Relaxed structures: Mn2FeInN

One point defect at a time was put into Mn2FeInN: Mn vacancy; In vacancy. The perfect cell has 30 atoms. Its lattice was held, and the atoms relaxed.

A neutral Mn vacancy in Mn2FeInN (P4/mmm), 30-atom cell, spin-polarized, relaxed in r2SCAN:
{"group": "C2/m", "cell": {"a": 11.213, "b": 8.237, "c": 8.651, "beta": 104.3}, "sites": [["Fe", "4f", 0.25, 0.25, 0.5], ["Fe", "8j", 0.0832, 0.2515, 0.8333], ["In", "4i", 0.0787, 0.5, 0.3199], ["In", "4i", 0.0829, 0, 0.3343], ["In", "4i", 0.2402, 0.5, 0.9973], ["Mn", "2a", 0, 0, 0], ["Mn", "4h", 0, 0.2519, 0.5], ["Mn", "4i", 0.1666, 0.5, 0.6644], ["Mn", "4i", 0.1689, 0, 0.6697], ["Mn", "8j", 0.1646, 0.2499, 0.1626], ["N", "4g", 0, 0.2422, 0], ["N", "8j", 0.1681, 0.2498, 0.6679]]}

A neutral Mn vacancy in Mn2FeInN (P4/mmm), 30-atom cell, spin-polarized, relaxed in PBEsol (doubtful: it relaxed to a cell whose proportions differ from the given one's by over 8%):
{"group": "C2/m", "cell": {"a": 10.814, "b": 7.605, "c": 8.577, "beta": 108.99}, "sites": [["Fe", "4f", 0.25, 0.25, 0.5], ["Fe", "8j", 0.0817, 0.2397, 0.836], ["In", "4i", 0.0794, 0.5, 0.3165], ["In", "4i", 0.0849, 0, 0.3371], ["In", "4i", 0.2349, 0.5, 0.9974], ["Mn", "2a", 0, 0, 0], ["Mn", "4h", 0, 0.2516, 0.5], ["Mn", "4i", 0.1606, 0.5, 0.6584], ["Mn", "4i", 0.1685, 0, 0.6685], ["Mn", "8j", 0.1657, 0.2389, 0.1631], ["N", "4g", 0, 0.2474, 0], ["N", "8j", 0.1665, 0.251, 0.6681]]}

A neutral In vacancy in Mn2FeInN (P4/mmm), 30-atom cell, spin-polarized, relaxed in r2SCAN:
{"group": "C2/m", "cell": {"a": 11.213, "b": 8.237, "c": 8.651, "beta": 104.3}, "sites": [["Fe", "4h", 0, 0.2506, 0.5], ["Fe", "8j", 0.1711, 0.2429, 0.1701], ["In", "2a", 0, 0, 0], ["In", "4i", 0.1636, 0.5, 0.6692], ["In", "4i", 0.1643, 0, 0.6678], ["Mn", "4f", 0.25, 0.25, 0.5], ["Mn", "4i", 0.0842, 0, 0.3364], ["Mn", "4i", 0.0851, 0.5, 0.3225], ["Mn", "4i", 0.2375, 0.5, 0.0087], ["Mn", "8j", 0.0789, 0.2548, 0.8435], ["N", "4e", 0.25, 0.25, 0], ["N", "8j", 0.0824, 0.2529, 0.3297]]}

A neutral In vacancy in Mn2FeInN (P4/mmm), 30-atom cell, spin-polarized, relaxed in PBEsol (doubtful: it relaxed to a cell whose proportions differ from the given one's by over 8%):
{"group": "C2/m", "cell": {"a": 10.814, "b": 7.605, "c": 8.577, "beta": 108.99}, "sites": [["Fe", "4h", 0, 0.2498, 0.5], ["Fe", "8j", 0.1682, 0.2488, 0.1671], ["In", "2a", 0, 0, 0], ["In", "4i", 0.1636, 0.5, 0.6672], ["In", "4i", 0.1641, 0, 0.6688], ["Mn", "4f", 0.25, 0.25, 0.5], ["Mn", "4i", 0.0858, 0, 0.3328], ["Mn", "4i", 0.0868, 0.5, 0.324], ["Mn", "4i", 0.2457, 0.5, 0.0024], ["Mn", "8j", 0.0798, 0.2556, 0.8413], ["N", "4e", 0.25, 0.25, 0], ["N", "8j", 0.0839, 0.2517, 0.3295]]}
